Relaxed structures: Mo3Al8

In Mo3Al8, one Mo atom in 9 (11-fold site) was replaced by Sb or Au. All runs used one cell of 33 atoms, in which the atoms and the lattice relaxed.

Sb substituting for Mo (11-fold site) in Mo3Al8 (C2/m), 1 in 9, relaxed in r2SCAN:
33
Lattice="4.5304 -5.5982 0.0189 -4.5304 -5.5982 -0.0189 1.8314 0 -10" pbc="T T T"
Mo 1.84 -7.483 -9.944
Mo 1.84 -3.714 -9.944
Mo 1.817 0 -9.925
Al -0.825 -7.453 -9.092
Al 3.734 -5.598 -9.1
Al -0.825 -3.744 -9.092
Al 1.107 -9.31 -8.199
Al 1.079 -5.598 -8.233
Al 1.107 -1.887 -8.199
Al 3 -7.414 -7.33
Al 3 -3.782 -7.33
Al -1.564 -5.598 -7.231
Mo 0.323 -7.436 -6.579
Mo 4.842 -5.598 -6.624
Mo 0.323 -3.761 -6.579
Al 2.177 -9.103 -5.557
Al 2.177 -2.093 -5.557
Al 2.305 -5.598 -5.414
Al -0.411 -9.154 -4.588
Al -0.228 -5.598 -4.596
Al -0.411 -2.043 -4.588
Sb -3.064 -5.598 -4.095
Mo 1.499 -7.382 -3.334
Mo 1.499 -3.814 -3.334
Al -1.137 -7.526 -2.612
Al 3.345 -5.598 -2.597
Al -1.137 -3.67 -2.612
Al 0.776 -9.403 -1.769
Al 0.776 -1.794 -1.769
Al 0.633 -5.598 -1.721
Al 2.646 -7.453 -0.808
Al -1.925 -5.598 -0.843
Al 2.646 -3.744 -0.808

Sb substituting for Mo (11-fold site) in Mo3Al8 (C2/m), 1 in 9, relaxed in PBEsol:
33
Lattice="4.5294 -5.58 0.0177 -4.5294 -5.58 -0.0177 1.8335 0 -9.9879" pbc="T T T"
Mo 1.84 -7.465 -9.934
Mo 6.348 -5.58 -9.902
Mo 1.84 -3.695 -9.934
Al -0.823 -7.428 -9.076
Al 3.734 -5.58 -9.092
Al -0.823 -3.732 -9.076
Al 1.108 -9.281 -8.188
Al 1.08 -5.58 -8.226
Al 1.108 -1.879 -8.188
Al 2.999 -7.388 -7.323
Al 2.999 -3.772 -7.323
Al -1.562 -5.58 -7.213
Mo 0.324 -7.411 -6.568
Mo 4.842 -5.58 -6.608
Mo 0.324 -3.749 -6.568
Al 2.178 -9.07 -5.551
Al 2.178 -2.09 -5.551
Al 2.309 -5.58 -5.406
Al -0.409 -9.122 -4.585
Al -0.218 -5.58 -4.595
Al -0.409 -2.038 -4.585
Sb -3.064 -5.58 -4.086
Mo 1.501 -7.364 -3.337
Mo 1.501 -3.796 -3.337
Al -1.133 -7.499 -2.611
Al 3.34 -5.58 -2.595
Al -1.133 -3.661 -2.611
Al 0.774 -9.372 -1.764
Al 0.774 -1.788 -1.764
Al 0.636 -5.58 -1.716
Al 2.643 -7.433 -0.808
Al -1.919 -5.58 -0.836
Al 2.643 -3.727 -0.808

Sb substituting for Mo (11-fold site) in Mo3Al8 (C2/m), 1 in 9, relaxed in r2SCAN+SOC:
33
Lattice="4.5295 -5.5993 0.0189 -4.5295 -5.5993 -0.0189 1.8309 0 -9.9982" pbc="T T T"
Mo 1.839 -7.486 -9.942
Mo 1.839 -3.713 -9.942
Mo 1.817 0 -9.924
Al -0.824 -7.454 -9.09
Al 3.733 -5.599 -9.099
Al -0.824 -3.744 -9.09
Al 1.107 -9.312 -8.197
Al 1.079 -5.599 -8.232
Al 1.107 -1.887 -8.197
Al 2.999 -7.416 -7.328
Al 2.999 -3.783 -7.328
Al -1.563 -5.599 -7.23
Mo 0.323 -7.437 -6.578
Mo 4.841 -5.599 -6.623
Mo 0.323 -3.761 -6.578
Al 2.177 -9.104 -5.555
Al 2.177 -2.095 -5.555
Al 2.306 -5.599 -5.412
Al -0.41 -9.155 -4.586
Al -0.227 -5.599 -4.595
Al -0.41 -2.044 -4.586
Sb -3.065 -5.599 -4.098
Mo 1.499 -7.382 -3.333
Mo 1.499 -3.817 -3.333
Al -1.138 -7.527 -2.612
Al 3.344 -5.599 -2.595
Al -1.138 -3.672 -2.612
Al 0.776 -9.405 -1.77
Al 0.776 -1.794 -1.77
Al 0.631 -5.599 -1.72
Al 2.646 -7.455 -0.808
Al -1.925 -5.599 -0.843
Al 2.646 -3.744 -0.808

Au substituting for Mo (11-fold site) in Mo3Al8 (C2/m), 1 in 9, relaxed in r2SCAN:
33
Lattice="4.5481 -5.5135 -0.0306 -4.5481 -5.5135 0.0306 1.9446 0 -9.8868" pbc="T T T"
Mo 6.458 -5.513 -9.823
Al -0.751 -7.349 -8.969
Al 3.824 -5.513 -9.017
Al -0.751 -3.678 -8.969
Al 1.207 -9.174 -8.102
Al 1.206 -5.513 -8.097
Al 1.207 -1.853 -8.102
Al 3.094 -7.323 -7.198
Al 3.094 -3.704 -7.198
Al -1.461 -5.513 -7.116
Mo 0.412 -7.359 -6.487
Mo 4.988 -5.513 -6.509
Mo 0.412 -3.668 -6.487
Al 2.273 -9.075 -5.417
Al 2.323 -5.513 -5.352
Al 2.273 -1.952 -5.417
Al -0.311 -9.157 -4.525
Al -0.23 -5.513 -4.542
Al -0.311 -1.87 -4.525
Au -2.892 -5.513 -3.624
Mo 1.524 -7.286 -3.346
Mo 1.524 -3.741 -3.346
Al -1.129 -7.409 -2.704
Al 3.378 -5.513 -2.678
Al -1.129 -3.618 -2.704
Al 0.74 -9.293 -1.814
Al 0.74 -1.734 -1.814
Al 0.673 -5.513 -1.741
Al 2.642 -7.349 -0.881
Al 2.642 -3.678 -0.881
Al -1.931 -5.513 -0.819
Mo -0.039 -7.345 -0.008
Mo -0.039 -3.682 -0.008

Au substituting for Mo (11-fold site) in Mo3Al8 (C2/m), 1 in 9, relaxed in PBEsol:
33
Lattice="4.5455 -5.4969 -0.0289 -4.5455 -5.4969 0.0289 1.9398 0 -9.8842" pbc="T T T"
Mo 6.454 -5.497 -9.823
Al -0.753 -7.329 -8.964
Al 3.819 -5.497 -9.015
Al -0.753 -3.665 -8.964
Al 1.203 -9.146 -8.102
Al 1.201 -5.497 -8.098
Al 1.203 -1.847 -8.102
Al 3.088 -7.3 -7.195
Al 3.088 -3.694 -7.195
Al -1.464 -5.497 -7.111
Mo 0.407 -7.337 -6.479
Mo 4.978 -5.497 -6.505
Mo 0.407 -3.656 -6.479
Al 2.267 -9.044 -5.414
Al 2.267 -1.949 -5.414
Al 2.318 -5.497 -5.349
Al -0.309 -9.13 -4.525
Al -0.225 -5.497 -4.542
Al -0.309 -1.864 -4.525
Au -2.891 -5.497 -3.639
Mo 1.52 -7.265 -3.345
Mo 1.52 -3.729 -3.345
Al -1.128 -7.386 -2.704
Al 3.37 -5.497 -2.676
Al -1.128 -3.607 -2.704
Al 0.741 -9.269 -1.813
Al 0.741 -1.725 -1.813
Al 0.671 -5.497 -1.739
Al 2.641 -7.33 -0.879
Al 2.641 -3.664 -0.879
Al -1.925 -5.497 -0.811
Mo -0.038 -7.325 -0.013
Mo -0.038 -3.669 -0.013

Au substituting for Mo (11-fold site) in Mo3Al8 (C2/m), 1 in 9, relaxed in r2SCAN+SOC:
33
Lattice="4.5472 -5.5134 -0.0312 -4.5472 -5.5134 0.0312 1.9455 0 -9.8862" pbc="T T T"
Mo 6.457 -5.513 -9.824
Al -0.75 -7.35 -8.969
Al 3.825 -5.513 -9.017
Al -0.75 -3.677 -8.969
Al 1.208 -9.174 -8.101
Al 1.208 -5.513 -8.097
Al 1.208 -1.853 -8.101
Al 3.094 -7.324 -7.196
Al 3.094 -3.703 -7.196
Al -1.459 -5.513 -7.116
Mo 0.413 -7.359 -6.486
Mo 4.988 -5.513 -6.508
Mo 0.413 -3.668 -6.486
Al 2.274 -9.077 -5.415
Al 2.323 -5.513 -5.352
Al 2.274 -1.95 -5.415
Al -0.309 -9.158 -4.524
Al -0.232 -5.513 -4.541
Al -0.309 -1.869 -4.524
Au -2.889 -5.513 -3.622
Mo 1.524 -7.285 -3.346
Mo 1.524 -3.742 -3.346
Al -1.129 -7.409 -2.705
Al 3.378 -5.513 -2.678
Al -1.129 -3.618 -2.705
Al 0.741 -9.295 -1.816
Al 0.741 -1.732 -1.816
Al 0.674 -5.513 -1.741
Al 2.642 -7.35 -0.882
Al 2.642 -3.677 -0.882
Al -1.931 -5.513 -0.82
Mo -0.04 -7.345 -0.009
Mo -0.04 -3.682 -0.009

Au substituting for Mo (11-fold site) in Mo3Al8 (C2/m), 1 in 9, relaxed in HSE06:
33
Lattice="4.5448 -5.5027 -0.0217 -4.5448 -5.5027 0.0217 1.9239 0 -9.874" pbc="T T T"
Mo 6.432 -5.503 -9.795
Al -0.771 -7.333 -8.962
Al 3.805 -5.503 -9.001
Al -0.771 -3.672 -8.962
Al 1.19 -9.156 -8.095
Al 1.192 -5.503 -8.088
Al 1.19 -1.849 -8.095
Al 3.083 -7.308 -7.182
Al 3.083 -3.698 -7.182
Al -1.472 -5.503 -7.102
Mo 0.403 -7.343 -6.492
Mo 4.975 -5.503 -6.503
Mo 0.403 -3.662 -6.492
Al 2.254 -9.049 -5.409
Al 2.254 -1.956 -5.409
Al 2.31 -5.503 -5.338
Al -0.312 -9.135 -4.527
Al -0.223 -5.503 -4.541
Al -0.312 -1.87 -4.527
Au -2.901 -5.503 -3.63
Mo 1.514 -7.273 -3.329
Mo 1.514 -3.732 -3.329
Al -1.131 -7.397 -2.705
Al 3.362 -5.503 -2.674
Al -1.131 -3.608 -2.705
Al 0.734 -9.28 -1.808
Al 0.734 -1.726 -1.808
Al 0.662 -5.503 -1.738
Al 2.637 -7.332 -0.873
Al 2.637 -3.673 -0.873
Al -1.933 -5.503 -0.821
Mo -0.043 -7.329 -0.004
Mo -0.043 -3.677 -0.004
